Relaxed structures: Na2ThAg2Se4

Films of Na2ThAg2Se4 with (001) faces were cut to different thicknesses. Each has the bulk's composition, and bare surfaces. Indices refer to the conventional cell of the ordered crystal (C2/m). The in-plane lattice was held at the bulk's, and all atoms relaxed.

Na2ThAg2Se4 (C2/m), relaxed in PBEsol:
{"group": "C2/m", "cell": {"a": 15.035, "b": 4.18, "c": 7.631, "beta": 114.53}, "sites": [["Ag", "4i", 0.1818, 0.5, 0.9891], ["Na", "4i", 0.1382, 0, 0.5692], ["Se", "4i", 0.0004, 0.5, 0.7351], ["Se", "4i", 0.2105, 0, 0.2275], ["Th", "2a", 0, 0, 0]]}

The (001) surface of Na2ThAg2Se4 (C2/m), 6.9 Å film, relaxed in HSE06:
9
Lattice="4.2435 0 0 -2.1217 7.7728 0 0 0 18.9795" pbc="T T F"
Na 2.122 7.681 7.057
Se 0 5.421 7.657
Se 2.122 1.979 7.912
Ag 0 7.348 9.446
Ag 0 1.649 9.534
Th 2.122 4.499 9.49
Se 2.122 7.018 11.068
Se 0 3.576 11.323
Na 2.122 1.316 11.923

The (001) surface of Na2ThAg2Se4 (C2/m), 6.9 Å film, relaxed in PBEsol:
9
Lattice="4.1804 0 0 -2.0902 7.5176 0 0 0 18.9795" pbc="T T F"
Na 2.09 7.395 7.027
Se 0 5.243 7.641
Se 2.09 1.9 7.884
Ag 0 1.598 9.522
Th 2.09 4.351 9.49
Ag 0 7.103 9.457
Se 2.09 6.802 11.096
Se 0 3.459 11.338
Na 2.09 1.306 11.952

The (001) surface of Na2ThAg2Se4 (C2/m), 6.9 Å film, relaxed in r2SCAN:
9
Lattice="4.2347 0 0 -2.1173 7.7073 0 0 0 18.9795" pbc="T T F"
Na 2.117 7.616 7.026
Se 0 5.402 7.652
Se 2.117 1.962 7.882
Ag 0 1.607 9.521
Th 2.117 4.461 9.49
Ag 0 7.314 9.458
Se 2.117 6.96 11.098
Se 0 3.519 11.328
Na 2.117 1.305 11.953

The (001) surface of Na2ThAg2Se4 (C2/m), 13.9 Å film, relaxed in HSE06:
18
Lattice="4.2435 0 0 -2.1217 7.7728 0 0 0 25.9205" pbc="T T F"
Na 0 0.14 7.053
Se 0 5.664 7.578
Se 2.122 2.096 7.947
Th 2.122 4.648 9.354
Ag 0 7.542 9.47
Ag 0 1.809 9.687
Se 2.122 7.113 11.035
Se 0 3.901 11.237
Na 2.122 0.717 12.656
Na 2.122 5.006 13.264
Se 0 1.822 14.684
Se 0 6.382 14.885
Ag 0 3.914 16.234
Ag 2.122 5.954 16.45
Th 2.122 1.075 16.566
Se 2.122 3.627 17.974
Se 0 0.059 18.343
Na 0 5.582 18.867

The (001) surface of Na2ThAg2Se4 (C2/m), 13.9 Å film, relaxed in PBEsol:
18
Lattice="4.1804 0 0 -2.0902 7.5176 0 0 0 25.9205" pbc="T T F"
Na 2.09 7.428 7.061
Se 0 5.288 7.631
Se 2.09 1.855 7.95
Th 2.09 4.338 9.443
Ag 0 7.109 9.523
Ag 0 1.583 9.653
Se 2.09 6.75 11.118
Se 0 3.554 11.318
Na 2.09 0.903 12.509
Na 2.09 4.632 13.412
Se 0 1.981 14.603
Se 0 6.303 14.803
Ag 0 3.952 16.268
Ag 2.09 5.944 16.398
Th 2.09 1.197 16.478
Se 2.09 3.68 17.97
Se 0 0.247 18.29
Na 0 5.625 18.859

The (001) surface of Na2ThAg2Se4 (C2/m), 13.9 Å film, relaxed in r2SCAN:
18
Lattice="4.2347 0 0 -2.1173 7.7073 0 0 0 25.9205" pbc="T T F"
Na 0 0.103 7.028
Se 0 5.608 7.588
Se 2.117 2.054 7.914
Th 2.117 4.584 9.372
Ag 0 7.478 9.491
Ag 0 1.742 9.658
Se 2.117 7.032 11.075
Se 0 3.798 11.259
Na 2.117 0.781 12.628
Na 2.117 4.893 13.293
Se 0 1.876 14.662
Se 0 6.35 14.845
Ag 0 3.933 16.262
Ag 2.117 5.903 16.429
Th 2.117 1.091 16.548
Se 2.117 3.621 18.007
Se 0 0.067 18.332
Na 0 5.572 18.893

The (001) surface of Na2ThAg2Se4 (C2/m), 20.8 Å film, relaxed in HSE06:
27
Lattice="4.2435 0 0 -2.1217 7.7728 0 0 0 32.8615" pbc="T T F"
Na 0 0.26 7.018
Se 0 5.785 7.543
Se 2.122 2.214 7.914
Th 2.122 4.767 9.321
Ag 0 7.659 9.437
Ag 0 1.927 9.656
Se 2.122 7.229 11.008
Se 0 4.026 11.198
Na 2.122 0.846 12.591
Na 2.122 5.112 13.273
Se 0 2.054 14.587
Se 0 6.494 14.905
Ag 0 4.087 16.276
Th 2.122 1.224 16.431
Ag 2.122 6.135 16.585
Se 2.122 3.727 17.956
Se 0 0.395 18.275
Na 0 5.109 19.589
Na 2.122 1.603 20.27
Se 2.122 6.195 21.663
Se 0 2.992 21.853
Ag 0 0.522 23.206
Ag 2.122 2.562 23.424
Th 0 5.454 23.541
Se 2.122 0.235 24.947
Se 2.122 4.436 25.318
Na 0 2.189 25.843

The (001) surface of Na2ThAg2Se4 (C2/m), 20.8 Å film, relaxed in PBEsol:
27
Lattice="4.1804 0 0 -2.0902 7.5176 0 0 0 32.8615" pbc="T T F"
Na 2.09 7.433 7.062
Se 0 5.296 7.632
Se 2.09 1.858 7.954
Th 2.09 4.342 9.443
Ag 0 7.113 9.527
Ag 0 1.586 9.656
Se 2.09 6.751 11.125
Se 0 3.561 11.314
Na 2.09 0.896 12.507
Na 2.09 4.624 13.435
Se 0 2.029 14.587
Se 0 6.258 14.857
Th 2.09 1.184 16.431
Ag 0 3.951 16.353
Ag 2.09 5.935 16.509
Se 2.09 3.628 18.004
Se 0 0.339 18.274
Na 0 5.261 19.426
Na 2.09 1.472 20.354
Se 2.09 6.324 21.548
Se 0 3.135 21.737
Ag 0 0.783 23.205
Ag 2.09 2.773 23.335
Th 0 5.544 23.418
Se 2.09 0.51 24.908
Se 2.09 4.59 25.229
Na 0 2.453 25.799

The (001) surface of Na2ThAg2Se4 (C2/m), 20.8 Å film, relaxed in r2SCAN:
27
Lattice="4.2347 0 0 -2.1173 7.7073 0 0 0 32.8615" pbc="T T F"
Na 0 0.233 6.991
Se 0 5.74 7.551
Se 2.117 2.18 7.88
Th 2.117 4.712 9.334
Ag 0 7.606 9.457
Ag 0 1.867 9.628
Se 2.117 7.156 11.046
Se 0 3.933 11.216
Na 2.117 0.9 12.576
Na 2.117 4.998 13.29
Se 0 2.078 14.584
Se 0 6.439 14.864
Ag 0 4.081 16.315
Th 2.117 1.214 16.431
Ag 2.117 6.054 16.547
Se 2.117 3.697 17.998
Se 0 0.35 18.277
Na 0 5.137 19.571
Na 2.117 1.528 20.286
Se 2.117 6.202 21.645
Se 0 2.979 21.816
Ag 0 0.561 23.234
Ag 2.117 2.529 23.405
Th 0 5.423 23.527
Se 2.117 0.248 24.981
Se 2.117 4.396 25.311
Na 0 2.195 25.871
